Monoclinic Hf5TaC6 from first principles

The starting structure is a calculated one from the Alexandria database (agm006126080).

We optimised the atoms and lattice with plane-wave r2SCAN in VASP, keeping the symmetry. For comparison we relaxed it with PBEsol (Quantum ESPRESSO) and the machine-learned potential PET-OMAD-S.

Computing times, on virtual CPUs of a shared Intel Xeon server
Method | k-points | One run
r2SCAN (VASP) | 7×7×6 | not given
r2SCAN (GPAW) | 7×7×6 | 7.8 min on 8 CPUs
PBEsol (Quantum ESPRESSO) | 7×7×6 | not given
MVS (VASP) | 7×7×6 | not given
PET-OMAD-S | n/a | under 1 s on 1 CPU
One run is the wall time to compute the 12-atom cell from scratch, at fixed geometry with those k-points, plus any analysis of its bands, orbitals and charges, which differs between methods.

The formation energy's elemental references include diamond-cubic C. The density of states is a broadened average over interpolated bands, and can be 20% or more from the value at the Fermi level itself.

The crystal is monoclinic (C2/m). Its primitive cell in POSCAR format:
Hf5TaC6
1.0
2.817 -4.8807 -0.0001
2.817 4.8807 -0.0001
-1.8799 0 5.3127
C Hf Ta
6 5 1
Direct
0.2542 0.2542 0.7468
0.7458 0.7458 0.2532
0.9103 0.5821 0.7463
0.0897 0.4179 0.2537
0.4179 0.0897 0.2537
0.5821 0.9103 0.7463
0 0 0
0.667 0.333 0
0.333 0.667 0
0.8336 0.1664 0.5
0.1664 0.8336 0.5
0.5 0.5 0.5

Method | Formation energy (eV/atom) | Volume per atom (Å³) | Bulk modulus (GPa) | Density of states within 0.4 eV of E_F (states/eV per atom)
r2SCAN | −1.138 | 12.17 | n/a | 0.15
PBEsol | −0.993 | 11.99 | n/a | 0.17
PET-OMAD-S | −0.997 | 11.97 | 243 | n/a

It has no band gap in r2SCAN, and the states at the Fermi level are mainly Hf d and C p.

A sample of this composition has been made, with a cell that fits Fm-3m (Demirskyi et al., 2021).

At 0 K, PET-OMAD-S finds no imaginary vibration at the zone centre.